Relaxed structures: TiFeIrIn

In TiFeIrIn, one Ir atom in 8 was replaced by Ni, Pd or Pt. All runs used one cell of 32 atoms, in which the atoms and the lattice relaxed.

TiFeIrIn (F-43m), relaxed in PBEsol:
{"group": "F-43m", "cell": {"a": 6.145}, "sites": [["Fe", "4d", 0.25, 0.25, 0.75], ["In", "4b", 0, 0, 0.5], ["Ir", "4c", 0.25, 0.25, 0.25], ["Ti", "4a", 0, 0, 0]]}

Ni substituting for Ir in TiFeIrIn (F-43m), 1 in 8, spin-polarized, relaxed in PBEsol:
{"group": "F-43m", "cell": {"a": 12.259}, "sites": [["Fe", "4c", 0.25, 0.25, 0.25], ["Fe", "4d", 0.25, 0.25, 0.75], ["Fe", "24f", 0, 0, 0.2508], ["In", "16e", 0.1207, 0.1207, 0.8793], ["In", "16e", 0.125, 0.125, 0.375], ["Ir", "4b", 0, 0, 0.5], ["Ir", "24g", 0.0014, 0.25, 0.75], ["Ni", "4a", 0, 0, 0], ["Ti", "16e", 0.1252, 0.1252, 0.1252], ["Ti", "16e", 0.1254, 0.1254, 0.6254]]}

Ni substituting for Ir in TiFeIrIn (F-43m), 1 in 8, spin-polarized, relaxed in r2SCAN (doubtful):
{"group": "F-43m", "cell": {"a": 12.506}, "sites": [["Fe", "4c", 0.25, 0.25, 0.25], ["Fe", "4d", 0.25, 0.25, 0.75], ["Fe", "24f", 0, 0, 0.2512], ["In", "16e", 0.1209, 0.1209, 0.8791], ["In", "16e", 0.1247, 0.1247, 0.3753], ["Ir", "4b", 0, 0, 0.5], ["Ir", "24g", 0.0019, 0.25, 0.75], ["Ni", "4a", 0, 0, 0], ["Ti", "16e", 0.1265, 0.1265, 0.1265], ["Ti", "16e", 0.1267, 0.1267, 0.6267]]}

Pd substituting for Ir in TiFeIrIn (F-43m), 1 in 8, spin-polarized, relaxed in PBEsol:
{"group": "F-43m", "cell": {"a": 12.302}, "sites": [["Fe", "4c", 0.25, 0.25, 0.25], ["Fe", "4d", 0.25, 0.25, 0.75], ["Fe", "24f", 0, 0, 0.2507], ["In", "16e", 0.1238, 0.1238, 0.8762], ["In", "16e", 0.1246, 0.1246, 0.3754], ["Ir", "4b", 0, 0, 0.5], ["Ir", "24g", 0.0003, 0.25, 0.75], ["Pd", "4a", 0, 0, 0], ["Ti", "16e", 0.125, 0.125, 0.625], ["Ti", "16e", 0.1271, 0.1271, 0.1271]]}

Pd substituting for Ir in TiFeIrIn (F-43m), 1 in 8, spin-polarized, relaxed in r2SCAN (doubtful):
{"group": "F-43m", "cell": {"a": 12.553}, "sites": [["Fe", "4c", 0.25, 0.25, 0.25], ["Fe", "4d", 0.25, 0.25, 0.75], ["Fe", "24f", 0, 0, 0.251], ["In", "16e", 0.124, 0.124, 0.876], ["In", "16e", 0.1244, 0.1244, 0.3756], ["Ir", "4b", 0, 0, 0.5], ["Ir", "24g", 0.0008, 0.25, 0.75], ["Pd", "4a", 0, 0, 0], ["Ti", "16e", 0.1268, 0.1268, 0.6268], ["Ti", "16e", 0.1286, 0.1286, 0.1286]]}

Pt substituting for Ir in TiFeIrIn (F-43m), 1 in 8, spin-polarized, relaxed in PBEsol:
{"group": "F-43m", "cell": {"a": 12.311}, "sites": [["Fe", "4c", 0.25, 0.25, 0.25], ["Fe", "4d", 0.25, 0.25, 0.75], ["Fe", "24f", 0, 0, 0.2501], ["In", "16e", 0.1247, 0.1247, 0.3753], ["In", "16e", 0.1251, 0.1251, 0.8749], ["Ir", "4b", 0, 0, 0.5], ["Ir", "24g", 0.0001, 0.25, 0.25], ["Pt", "4a", 0, 0, 0], ["Ti", "16e", 0.125, 0.125, 0.625], ["Ti", "16e", 0.1269, 0.1269, 0.1269]]}
